Relaxed structures: K2ClBr

The amount of Se in K2ClBr was varied, by putting it in place of one Cl atom in cells of 28 and 16 atoms. In each cell the atoms and the lattice relaxed.

Se substituting for Cl in K2ClBr (R-3m), 14.3% Se, spin-polarized, relaxed in LDA (VASP):
{"group": "R-3", "cell": {"a": 11.779, "c": 21.412}, "sites": [["Br", "3a", 0, 0, 0], ["Br", "18f", 0.0509, 0.815, 0.6643], ["Cl", "18f", 0.0428, 0.8098, 0.1666], ["K", "6c", 0, 0, 0.2468], ["K", "18f", 0.0455, 0.8082, 0.9127], ["K", "18f", 0.052, 0.8011, 0.4207], ["Se", "3b", 0, 0, 0.5]]}

Se substituting for Cl in K2ClBr (R-3m), 25% Se, spin-polarized, relaxed in LDA (VASP):
{"group": "R-3m", "cell": {"a": 8.977, "c": 21.303}, "sites": [["Br", "3b", 0, 0, 0.5], ["Br", "9d", 0, 0.5, 0.5], ["Cl", "9e", 0, 0.5, 0], ["K", "6c", 0, 0, 0.2542], ["K", "18h", 0.0094, 0.5047, 0.2533], ["Se", "3a", 0, 0, 0]]}
